Orthorhombic CdNbVO6 from first principles

This crystal was built from ZnV2O6 (Amm2) by replacing Zn by Cd, then replacing 50% of the V by Nb in an ordered pattern.

The geometry is from HSE06 (VASP, 520 eV cutoff) under symmetry constraints. Values from r2SCAN (VASP) and the machine-learned potential PET-OMAD-S+D3(BJ) follow a separate relaxation.

Computing times, on virtual CPUs of a shared Intel Xeon server
Method | k-points | One run
HSE06 (VASP) | 3×3×3 | 7 min on 12 CPUs
r2SCAN (VASP) | 5×5×5 | 5.2 min on 1 CPU
SCAN (VASP) | 5×5×5 | 7.4 min on 1 CPU
DD-RSH-CAM (VASP) | 3×3×3 | 10 min on 8 CPUs
PET-OMAD-S+D3(BJ) | n/a | under 1 s on 1 CPU
One run is the wall time to compute the 9-atom cell from scratch, at fixed geometry with those k-points, plus any analysis of its bands, orbitals and charges, which differs between methods. One run of DD-RSH-CAM (VASP) leaves out the run for its permittivity. Semilocal runs correct the energies, forces and stresses of HSE06 (VASP) for a coarse k-mesh, and a single run's time leaves them out.

The HSE06 k-mesh is coarse, which can put its gap about 0.05 eV off.

The crystal is orthorhombic (Amm2). Its primitive cell in POSCAR format:
CdNbVO6
1.0
5.2956 0 0
0 2.9083 5.4572
0 -2.9083 5.4572
O Nb V Cd
6 1 1 1
Direct
0 0.7943 0.7943
0.5 0.3699 0.3699
0.7481 0.7754 0.3549
0.2519 0.3549 0.7754
0.2519 0.7754 0.3549
0.7481 0.3549 0.7754
0 0.6317 0.6317
0.5 0.5135 0.5135
0 0.9891 0.9891

Nb has 5 O at 1.77 to 1.95 Å; V has 5 O at 1.57 to 1.88 Å; Cd has 5 O at 2.13 to 2.30 Å.

Property | HSE06 | r2SCAN | PET-OMAD-S+D3(BJ)
Band gap (eV) | 4.08 | 2.72 | n/a
Formation energy (eV/atom) | −2.246 | −2.325 | n/a
Volume per atom (Å³) | 18.68 | 18.68 | 18.10
Bulk modulus (GPa) | n/a | n/a | 64
Shear modulus (GPa) | n/a | n/a | 11

In HSE06 the gap is nearly direct; the valence edge is mainly O p; the conduction edge is mainly V d. The hybrid DD-RSH-CAM in the program VASP disagrees on the band gap, giving 6.24 eV.

At 0 K, SG4 in the program VASP finds no imaginary vibration at the zone centre.